Relaxed structures: Hf3TiS8

One point defect at a time was put into Hf3TiS8: S vacancy (site 1 of 3); S vacancy (site 2 of 3). The perfect cell has 24 atoms. Its lattice was held, and the atoms relaxed.

Hf3TiS8 (P2/m), relaxed in r2SCAN+D3(BJ) (VASP):
{"group": "P2/m", "cell": {"a": 5.819, "b": 7.144, "c": 6.181, "beta": 90.08}, "sites": [["Hf", "1f", 0, 0.5, 0.5], ["Hf", "2i", 0, 0.2475, 0], ["S", "2m", 0.2441, 0, 0.1777], ["S", "2n", 0.2491, 0.5, 0.1658], ["S", "4o", 0.2434, 0.2422, 0.6621], ["Ti", "1c", 0, 0, 0.5]]}

Hf3TiS8 (P2/m), relaxed in rev-vdW-DF2 (VASP):
{"group": "P2/m", "cell": {"a": 5.781, "b": 7.129, "c": 6.166, "beta": 90.09}, "sites": [["Hf", "1f", 0, 0.5, 0.5], ["Hf", "2i", 0, 0.2474, 0], ["S", "2m", 0.2491, 0, 0.1782], ["S", "2n", 0.2544, 0.5, 0.1659], ["S", "4o", 0.2482, 0.2418, 0.6618], ["Ti", "1c", 0, 0, 0.5]]}

A neutral S vacancy (site 1 of 3) in Hf3TiS8 (P2/m), 24-atom cell, spin-polarized, relaxed in r2SCAN+D3(BJ) (VASP):
23
Lattice="-5.8145 0 -6.1766 5.8234 0 -6.185 5.8189 -7.1439 -0.0042" pbc="T T T"
S 4.522 -5.498 -10.319
Hf 0.067 -3.48 -9.358
Ti -0.12 0 -8.938
S 7.258 -5.45 -8.269
S 1.439 -1.694 -8.265
S 1.415 -5.365 -8.205
S 4.319 -3.7 -7.295
S -1.5 -3.444 -7.291
S 4.396 0 -7.188
S -1.503 0 -7.095
Hf -0.198 -5.171 -6.383
Hf 5.621 -1.973 -6.388
Hf 5.915 -5.432 -6.091
Hf 0.096 -1.712 -6.087
S 1.469 -3.646 -5.224
S 7.288 -3.498 -5.228
S 1.523 0 -5.062
S 4.427 -5.362 -4.109
S -1.392 -1.782 -4.104
S 4.517 -1.646 -4.139
Hf 0.063 -3.663 -3.177
Ti -0.009 0 -3.059
S 1.411 -1.779 -2.024

A neutral S vacancy (site 1 of 3) in Hf3TiS8 (P2/m), 24-atom cell, spin-polarized, relaxed in rev-vdW-DF2 (VASP) (doubtful):
23
Lattice="-5.7761 0 -6.1613 5.786 0 -6.1707 5.781 -7.1292 -0.0047" pbc="T T T"
S 4.467 -5.499 -10.289
Hf 0.066 -3.485 -9.329
Ti -0.132 0 -8.897
S 7.232 -5.459 -8.254
S 1.428 -5.371 -8.206
S 1.451 -1.67 -8.249
S 4.263 -3.675 -7.259
S -1.518 -3.454 -7.254
S 4.35 0 -7.234
S -1.531 0 -7.093
Hf 5.606 -1.959 -6.352
Hf -0.175 -5.17 -6.347
Hf 5.863 -5.407 -6.083
Hf 0.082 -1.722 -6.079
S 1.507 -3.633 -5.209
S 7.288 -3.497 -5.214
S 1.545 0 -5.019
S 4.366 -5.374 -4.077
S -1.415 -1.755 -4.073
S 4.462 -1.63 -4.123
Hf 0.061 -3.644 -3.163
Ti 0.014 0 -3.112
S 1.423 -1.758 -2.04

A neutral S vacancy (site 2 of 3) in Hf3TiS8 (P2/m), 24-atom cell, spin-polarized, relaxed in r2SCAN+D3(BJ) (VASP):
23
Lattice="-5.8145 0 -6.1766 5.8234 0 -6.185 5.8189 -7.1439 -0.0042" pbc="T T T"
S 4.554 -5.41 -10.152
Ti -0.153 -0.29 -9.449
Hf 0.074 -3.631 -9.19
S 1.459 -1.706 -8.339
S 1.502 -5.388 -8.172
S 4.499 -7.084 -7.338
S 4.442 -3.621 -7.26
S 10.224 -7.141 -7.212
S -1.403 -3.565 -7.183
Hf 5.877 -1.805 -6.301
Hf 0.017 -5.388 -6.156
Hf 0.093 -1.687 -6.246
Hf 5.617 -5.379 -5.89
S 7.261 -7.064 -5.161
S 7.24 -3.662 -5.176
S 1.449 -3.529 -5.108
S -4.407 -0.053 -5.044
S 4.348 -1.861 -4.163
S -1.491 -1.643 -4.215
S 4.267 -5.356 -3.966
Hf -0.148 -3.294 -3.241
Ti 5.856 -7.085 -3.048
S 1.486 -1.813 -2.104

A neutral S vacancy (site 2 of 3) in Hf3TiS8 (P2/m), 24-atom cell, spin-polarized, relaxed in rev-vdW-DF2 (VASP):
23
Lattice="-5.7761 0 -6.1613 5.786 0 -6.1707 5.781 -7.1292 -0.0047" pbc="T T T"
S 4.481 -5.402 -10.139
Ti -0.145 -0.282 -9.435
Hf 0.083 -3.62 -9.167
S 1.486 -1.704 -8.317
S 1.525 -5.398 -8.169
S 4.436 -7.069 -7.324
S 10.137 -7.123 -7.231
S -1.427 -3.561 -7.172
S 4.368 -3.605 -7.236
Hf 5.841 -1.814 -6.255
Hf 0.083 -1.686 -6.247
Hf 0.031 -5.373 -6.128
Hf 5.581 -5.364 -5.894
S 7.238 -3.656 -5.179
S 7.229 -7.048 -5.116
S 1.472 -3.522 -5.094
S -4.34 -0.052 -5.034
S 4.293 -1.856 -4.158
S -1.498 -1.626 -4.187
S 4.233 -5.371 -3.952
Hf -0.15 -3.295 -3.231
Ti 5.824 -7.075 -3.009
S 1.488 -1.772 -2.109
